Tl4Pt2S2TeSe (Cm)

Tl4Pt2S2TeSe was modelled from Cs2PtSSe (Imm2) by replacing 50% of the Se by Te in an ordered pattern, then replacing Cs by Tl.

Method
We optimised the atoms and lattice with plane-wave PBEsol, keeping the symmetry. For comparison we relaxed it with the machine-learned potential PET-OMAD-S, r2SCAN and the hybrid HSE06.

Computing times, on virtual CPUs of a shared AMD EPYC server
Method | k-points | One run
PBEsol | 5×5×5 | 69 s on 1 CPU
r2SCAN | 5×5×5 | 89 s on 1 CPU
HSE06 | 5×5×5 | 95 s on 6 CPUs
PET-OMAD-S | n/a | under 1 s on 1 CPU
One run is the wall time to compute the 10-atom cell from scratch, at fixed geometry with those k-points, plus any analysis of its bands, orbitals and charges, which differs between methods.

The formation energy's elemental references include the S8 molecule. The density of states is a broadened average over interpolated bands, and can be 20% or more from the value at the Fermi level itself.

Structure
The crystal is monoclinic (Cm). Its primitive cell in fractional coordinates:
a, b, c = 6.236, 6.236, 7.333 Å; α, β, γ = 107.08°, 107.08°, 96.95°
S 0.2732 0.2732 0.3891
S 0.2603 0.2603 0.8813
Te 0.7163 0.7163 0.6115
Se 0.6939 0.6939 0.0969
Tl 0.8129 0.2023 0.4906
Tl 0.8123 0.2146 0.0147
Tl 0.2023 0.8129 0.4906
Tl 0.2146 0.8123 0.0147
Pt 0.4686 0.4686 0.7392
Pt 0.4692 0.4692 0.233

Stability
At 0 K, PBEsol finds no imaginary vibration at the zone centre, though r2SCAN finds almost no stiffness against one strain.

Properties
Formation energy (eV/atom): PBEsol gives −0.306, PET-OMAD-S gives −0.321, r2SCAN gives −0.419, HSE06 gives −0.422
Volume per atom (Å³): PBEsol gives 25.37, PET-OMAD-S gives 25.41, r2SCAN gives 26.86, HSE06 gives 27.14
Density of states at E_F (states/eV per atom): PBEsol gives 0.13, r2SCAN gives 0.06
Highest phonon at Γ (cm⁻¹): PBEsol gives 310, PET-OMAD-S gives 306, r2SCAN gives 300

It has no band gap in PBEsol.